Relaxed structures: TaW3Si8

Biaxial strain was applied to TaW3Si8 in the (001) plane. Positive strain is tensile. Indices refer to the conventional cell of the ordered crystal (Pmmm). On the tetragonal axes of the simpler crystal in which Ta and W aren't told apart, (001) is of the type {001}. The atoms and the rest of the lattice relaxed, so that the only stress is the imposed one.

TaW3Si8 (Pmmm), +1% biaxial strain in the (001) plane, relaxed in PBE (VASP):
{"group": "Pmmm", "cell": {"a": 3.272, "b": 6.554, "c": 7.923}, "sites": [["Si", "2q", 0, 0, 0.3348], ["Si", "2r", 0, 0.5, 0.3364], ["Si", "4v", 0.5, 0.2464, 0.1672], ["Ta", "1e", 0, 0.5, 0], ["W", "1a", 0, 0, 0], ["W", "2p", 0.5, 0.2481, 0.5]]}

TaW3Si8 (Pmmm), +2% biaxial strain in the (001) plane, relaxed in PBE (VASP):
{"group": "Pmmm", "cell": {"a": 3.305, "b": 6.619, "c": 7.896}, "sites": [["Si", "2q", 0, 0, 0.3349], ["Si", "2r", 0, 0.5, 0.3367], ["Si", "4v", 0.5, 0.2462, 0.1667], ["Ta", "1e", 0, 0.5, 0], ["W", "1a", 0, 0, 0], ["W", "2p", 0.5, 0.2479, 0.5]]}

TaW3Si8 (Pmmm), +3% biaxial strain in the (001) plane, relaxed in PBE (VASP):
{"group": "Pmmm", "cell": {"a": 3.337, "b": 6.684, "c": 7.871}, "sites": [["Si", "2q", 0, 0, 0.335], ["Si", "2r", 0, 0.5, 0.3371], ["Si", "4v", 0.5, 0.246, 0.1663], ["Ta", "1e", 0, 0.5, 0], ["W", "1a", 0, 0, 0], ["W", "2p", 0.5, 0.2477, 0.5]]}

TaW3Si8 (Pmmm), +3% biaxial strain in the (001) plane, other dimensions held, relaxed in PBE (VASP):
{"group": "Pmmm", "cell": {"a": 3.337, "b": 6.684, "c": 7.951}, "sites": [["Si", "2q", 0, 0, 0.3353], ["Si", "2r", 0, 0.5, 0.3373], ["Si", "4v", 0.5, 0.2459, 0.1663], ["Ta", "1e", 0, 0.5, 0], ["W", "1a", 0, 0, 0], ["W", "2p", 0.5, 0.2477, 0.5]]}
